Relaxed structures: Si2CGe

Films of Si2CGe with (11-20) faces were cut to different thicknesses. Each has the bulk's composition, and bare surfaces. Indices refer to the conventional cell of the ordered crystal (P63mc). The in-plane lattice was held at the bulk's, and all atoms relaxed.

Si2CGe (P63mc), relaxed in PBEsol (GPAW):
{"group": "P6_3mc", "cell": {"a": 3.436, "c": 11.86}, "sites": [["C", "2b", "1/3", "2/3", 0.2504], ["Ge", "2a", 0, 0, 0.0065], ["Si", "2a", 0, 0, 0.2073], ["Si", "2b", "1/3", "2/3", 0.4119]]}

Si2CGe (P63mc), relaxed in optB88-vdW (CP2K):
{"group": "P6_3mc", "cell": {"a": 3.494, "c": 11.874}, "sites": [["C", "2b", "1/3", "2/3", 0.2522], ["Ge", "2a", 0, 0, 0.0039], ["Si", "2a", 0, 0, 0.2057], ["Si", "2b", "1/3", "2/3", 0.4143]]}

The (11-20) surface of Si2CGe (P63mc), 3.4 Å film, relaxed in PBEsol (GPAW):
16
Lattice="11.8597 0 0 0 5.9515 0 0 0 14.7153" pbc="T T F"
Ge 5.806 2.976 5.916
Ge 11.736 2.976 5.916
Si 3.731 2.976 7.102
Si 9.661 2.976 7.102
Si 0.992 1.488 7.357
C 2.801 1.488 7.357
Si 6.922 1.488 7.358
C 8.731 1.488 7.358
Si 0.992 4.463 7.358
C 2.801 4.463 7.358
Si 6.922 4.464 7.357
C 8.731 4.464 7.357
Si 3.731 0 7.613
Si 9.661 0 7.613
Ge 5.806 0 8.799
Ge 11.736 0 8.799

The (11-20) surface of Si2CGe (P63mc), 3.4 Å film, relaxed in optB88-vdW (CP2K):
16
Lattice="11.8743 0 0 0 6.0526 0 0 0 14.7153" pbc="T T F"
Ge 5.817 3.026 5.921
Ge 11.754 3.026 5.921
Si 3.72 3.026 7.115
Si 9.657 3.026 7.115
Si 0.999 1.513 7.358
C 2.811 1.513 7.358
Si 6.936 1.513 7.358
C 8.748 1.513 7.357
Si 0.999 4.54 7.358
C 2.811 4.54 7.357
Si 6.936 4.539 7.358
C 8.748 4.539 7.358
Si 3.72 0 7.601
Si 9.657 0 7.601
Ge 5.817 0 8.794
Ge 11.754 0 8.794

The (11-20) surface of Si2CGe (P63mc), 5.1 Å film, relaxed in PBEsol (GPAW):
24
Lattice="11.8597 0 0 0 5.9515 0 0 0 16.4306" pbc="T T F"
Ge 11.842 2.554 5.879
Ge 5.912 3.398 5.879
Si 6.945 1.365 6.692
Si 1.016 4.586 6.692
C 8.714 1.142 6.767
C 2.784 4.809 6.767
Si 9.678 2.701 6.995
Si 3.748 3.25 6.995
Si 9.261 0.039 8.215
Ge 11.696 0.16 8.215
C 2.929 1.916 8.215
Si 1.046 2.304 8.215
Si 6.976 3.647 8.215
C 8.859 4.036 8.215
Ge 5.766 5.792 8.215
Si 3.331 5.912 8.215
Si 9.678 2.701 9.436
Si 3.748 3.25 9.436
C 8.714 1.142 9.664
Si 6.945 1.365 9.739
Si 1.016 4.586 9.739
C 2.784 4.809 9.664
Ge 11.842 2.554 10.552
Ge 5.912 3.398 10.552

The (11-20) surface of Si2CGe (P63mc), 5.1 Å film, relaxed in optB88-vdW (CP2K):
24
Lattice="11.8743 0 0 0 6.0526 0 0 0 16.4306" pbc="T T F"
Ge 11.865 2.605 5.827
Ge 5.927 3.448 5.827
Si 6.956 1.364 6.588
Si 1.019 4.689 6.588
C 8.723 1.216 6.847
C 2.785 4.836 6.847
Si 9.678 2.818 6.974
Si 3.74 3.235 6.974
Si 9.319 0.024 8.215
Ge 11.748 0.047 8.215
C 2.903 1.914 8.215
Si 0.999 2.245 8.215
Si 6.936 3.808 8.215
C 8.84 4.138 8.215
Si 3.382 6.029 8.215
Ge 5.811 6.006 8.215
Si 9.678 2.818 9.457
Si 3.74 3.235 9.457
C 8.723 1.216 9.584
C 2.785 4.836 9.584
Si 6.956 1.364 9.842
Si 1.019 4.689 9.842
Ge 11.865 2.605 10.604
Ge 5.927 3.448 10.604

The (11-20) surface of Si2CGe (P63mc), 6.9 Å film, relaxed in PBEsol (GPAW):
32
Lattice="11.8597 0 0 0 5.9515 0 0 0 18.1459" pbc="T T F"
Ge 11.826 2.653 5.637
Ge 5.896 3.299 5.637
Si 6.927 1.467 6.783
Si 0.997 4.485 6.783
C 8.726 1.327 7.041
Si 9.74 2.849 7.005
Si 3.81 3.103 7.005
C 2.797 4.625 7.041
Si 0.997 2.141 7.905
Si 6.927 3.81 7.905
C 2.914 1.863 8.156
C 8.843 4.089 8.156
Ge 11.781 0.039 8.26
Si 9.33 0.079 8.297
Si 3.4 5.873 8.297
Ge 5.851 5.912 8.26
Si 3.4 2.897 9.849
Si 9.33 3.055 9.849
Ge 5.851 2.937 9.886
Ge 11.781 3.015 9.886
C 8.843 1.113 9.99
C 2.914 4.839 9.99
Si 6.927 0.835 10.241
Si 0.997 5.117 10.241
Si 3.81 0.127 11.141
C 2.797 1.649 11.105
C 8.726 4.302 11.105
Si 9.74 5.825 11.141
Si 0.997 1.509 11.363
Si 6.927 4.442 11.363
Ge 5.896 0.323 12.509
Ge 11.826 5.628 12.509

The (11-20) surface of Si2CGe (P63mc), 6.9 Å film, relaxed in optB88-vdW (CP2K):
32
Lattice="11.8743 0 0 0 6.0526 0 0 0 18.1459" pbc="T T F"
Ge 11.848 2.702 5.6
Ge 5.911 3.35 5.6
Si 6.956 1.473 6.715
Si 1.019 4.579 6.715
C 8.739 1.355 7.038
Si 9.707 2.912 6.951
Si 3.77 3.141 6.951
C 2.802 4.698 7.038
Si 0.979 2.162 7.919
Si 6.916 3.89 7.919
C 2.913 1.909 8.149
C 8.85 4.144 8.149
Ge 11.815 0.023 8.216
Ge 5.878 6.03 8.216
Si 9.361 0.076 8.265
Si 3.424 5.977 8.265
Si 3.424 2.951 9.881
Ge 5.878 3.003 9.93
Ge 11.815 3.049 9.93
Si 9.361 3.102 9.881
C 8.85 1.118 9.997
C 2.913 4.935 9.997
Si 6.916 0.864 10.227
Si 0.979 5.189 10.227
C 2.802 1.672 11.108
C 8.739 4.381 11.108
Si 3.77 0.114 11.195
Si 9.707 5.938 11.195
Si 1.019 1.553 11.431
Si 6.956 4.5 11.431
Ge 5.911 0.324 12.546
Ge 11.848 5.729 12.546

The (11-20) surface of Si2CGe (P63mc), 8.6 Å film, relaxed in PBEsol (GPAW):
40
Lattice="11.8597 0 0 0 5.9515 0 0 0 19.8612" pbc="T T F"
Ge 11.826 2.556 5.704
Ge 5.896 3.396 5.704
Si 6.946 1.49 6.691
Si 1.016 4.461 6.691
C 8.72 1.305 7.021
C 2.79 4.647 7.021
Si 9.752 2.811 7.076
Si 3.822 3.14 7.076
Ge 11.758 0.068 8.032
Si 1.043 2.144 7.976
Si 6.973 3.808 7.976
Ge 5.828 5.883 8.032
Si 9.344 0.077 8.293
C 2.955 1.887 8.289
C 8.885 4.065 8.289
Si 3.414 5.874 8.293
Si 6.881 0.87 9.931
C 8.816 0.993 9.931
Si 3.42 2.955 9.931
Ge 5.866 2.994 9.931
Si 9.35 2.996 9.931
Ge 11.796 2.958 9.931
C 2.886 4.958 9.931
Si 0.951 5.081 9.931
Si 9.344 0.077 11.568
C 2.955 1.887 11.572
C 8.885 4.065 11.572
Si 3.414 5.874 11.568
Ge 11.758 0.068 11.829
Ge 5.828 5.883 11.829
Si 1.043 2.144 11.885
Si 6.973 3.808 11.885
C 8.72 1.305 12.84
Si 9.752 2.811 12.785
Si 3.822 3.14 12.785
C 2.79 4.647 12.84
Si 6.946 1.49 13.17
Si 1.016 4.461 13.17
Ge 11.826 2.556 14.157
Ge 5.896 3.396 14.157

The (11-20) surface of Si2CGe (P63mc), 8.6 Å film, relaxed in optB88-vdW (CP2K):
40
Lattice="11.8743 0 0 0 6.0526 0 0 0 19.8612" pbc="T T F"
Ge 11.853 2.649 5.631
Ge 5.916 3.404 5.631
Si 6.986 1.479 6.614
Si 1.049 4.574 6.614
C 8.74 1.341 7.028
Si 9.71 2.897 6.995
Si 3.773 3.155 6.995
C 2.802 4.712 7.028
Ge 11.793 0.035 8.017
Si 1.005 2.147 7.953
Si 6.942 3.906 7.953
Ge 5.856 6.017 8.017
Si 9.373 0.077 8.279
C 2.935 1.92 8.263
C 8.872 4.132 8.263
Si 3.436 5.976 8.279
Si 6.894 0.892 9.931
C 8.837 0.989 9.931
Si 3.436 2.985 9.931
Ge 5.895 3.032 9.931
Ge 11.832 3.021 9.931
Si 9.373 3.067 9.931
C 2.9 5.064 9.931
Si 0.957 5.16 9.931
Si 9.373 0.077 11.583
C 2.935 1.92 11.599
C 8.872 4.132 11.599
Si 3.436 5.976 11.583
Ge 11.793 0.035 11.844
Ge 5.856 6.017 11.844
Si 1.005 2.147 11.908
Si 6.942 3.906 11.908
C 8.74 1.341 12.833
C 2.802 4.712 12.833
Si 9.71 2.897 12.866
Si 3.773 3.155 12.866
Si 6.986 1.479 13.247
Si 1.049 4.574 13.247
Ge 11.853 2.649 14.23
Ge 5.916 3.404 14.23
